Relaxed structures: NbV2Ga2

The outermost plane of V on both faces of a (001) film of NbV2Ga2 was replaced by Ti, Ta or W. The film has 10 atoms in its cell. They relaxed, at the in-plane lattice that an earlier step gave it.

A (001) film of NbV2Ga2, about 10 Å thick ({110} on the underlying tetragonal axes), spin-polarized, relaxed in PBEsol:
10
Lattice="3.3432 0 0 -1.6716 4.5048 0 0 0 21.5798" pbc="T T F"
V 1.672 3.566 6.724
Ga 0 1.718 7.163
Nb 0 4.454 8.357
Ga 1.672 2.574 9.39
V 0 0.697 10.319
V 0 3.504 11.261
Ga 1.672 1.627 12.19
Nb 1.672 4.252 13.223
Ga 0 2.483 14.417
V 1.672 0.635 14.855

A (001) film of NbV2Ga2, about 10 Å thick ({110} on the underlying tetragonal axes), with Ti for the outermost V, spin-polarized, relaxed in PBEsol:
10
Lattice="3.3432 0 0 -1.6716 4.5048 0 0 0 21.1291" pbc="T T F"
Ti 1.672 3.608 6.33
Ga 0 1.76 7.055
Nb 0 4.475 8.139
Ga 1.672 2.596 9.185
V 0 0.688 10.057
V 0 3.513 11.073
Ga 1.672 1.605 11.944
Nb 1.672 4.231 12.99
Ga 0 2.441 14.074
Ti 1.672 0.593 14.799

A (001) film of NbV2Ga2, about 10 Å thick ({110} on the underlying tetragonal axes), with Ta for the outermost V, relaxed in PBEsol:
10
Lattice="3.3432 0 0 -1.6716 4.5048 0 0 0 21.1291" pbc="T T F"
Ta 1.672 3.603 6.308
Ga 0 1.713 6.93
Nb 0 4.482 8.131
Ga 1.672 2.587 9.155
V 0 0.703 10.099
V 0 3.499 11.03
Ga 1.672 1.614 11.974
Nb 1.672 4.224 12.998
Ga 0 2.488 14.199
Ta 1.672 0.598 14.821

A (001) film of NbV2Ga2, about 10 Å thick ({110} on the underlying tetragonal axes), with W for the outermost V, relaxed in PBEsol:
10
Lattice="3.3432 0 0 -1.6716 4.5048 0 0 0 21.1291" pbc="T T F"
Ga 0 1.073 6.131
W 1.672 3.033 6.637
Nb 0 4.389 8.07
Ga 1.672 2.546 9.216
V 0 0.679 10.106
V 0 3.522 11.023
Ga 1.672 1.655 11.913
Nb 1.672 4.317 13.059
W 1.672 1.169 14.492
Ga 0 3.129 14.998
